Tetragonal Ba2Ti2S5O from first principles

Ba2Ti2S5O was derived from BaTiO3 (Pm-3m) by replacing 83.3% of the O by S in an ordered pattern.

The geometry is from r2SCAN (our DFT code, 500 eV cutoff) under symmetry constraints. Single-point runs followed with rev-vdW-DF2 (VASP). Values from PBEsol (our DFT code) and the machine-learned potential MACE-MPA-0 follow a separate relaxation.

Computing times, on virtual CPUs of a shared Intel Xeon (Granite Rapids) server
Method | k-points | One run
r2SCAN (our DFT code) | 7×7×7 | 45 s on 1 CPU
r2SCAN (VASP) | 7×7×7 | not given
PBEsol (our DFT code) | 7×7×7 | 23 s on 1 CPU
rev-vdW-DF2 (VASP) | 7×7×7 | not given
TPSS (VASP) | 7×7×7 | not given
MACE-MPA-0 | n/a | under 1 s on 1 CPU
One run is the wall time to compute the 10-atom cell from scratch, at fixed geometry with those k-points, plus any analysis of its bands, orbitals and charges, which differs between methods.

A machine-learned potential finds that this structure, once disturbed, distorts and gains at least 25 meV per atom. The formation energy's elemental references include the S8 molecule. The density of states is a broadened average over interpolated bands, and can be 20% or more from the value at the Fermi level itself.

Formation energy (eV/atom): r2SCAN gives −2.125, PBEsol gives −1.941, MACE-MPA-0 gives −1.889
Volume per atom (Å³): r2SCAN gives 20.74, PBEsol gives 19.99, MACE-MPA-0 gives 21.02
Bulk modulus (GPa): PBEsol gives 89, MACE-MPA-0 gives 77
Density of states within 0.4 eV of E_F (states/eV per atom): r2SCAN gives 0.20, PBEsol gives 0.25, rev-vdW-DF2 gives 0.26
Shear modulus (GPa): PBEsol gives 49, MACE-MPA-0 gives 43
Debye temperature from elasticity (K): PBEsol gives 400, MACE-MPA-0 gives 379

It has no band gap in r2SCAN, and the states at the Fermi level are mainly Ti d and S p.

At 0 K, PBEsol finds it unstable, with imaginary vibration at the zone centre (down to 120i cm⁻¹).

Tetragonal, I4/mmm (No. 139), with a = 6.953 Å, c = 8.581 Å
S 8f (1/4, 1/4, 1/4), 2a (0, 0, 0)
O 2b (0, 0, 1/2)
Ti 4e (0, 0, 0.276)
Ba 4c (0, 1/2, 0)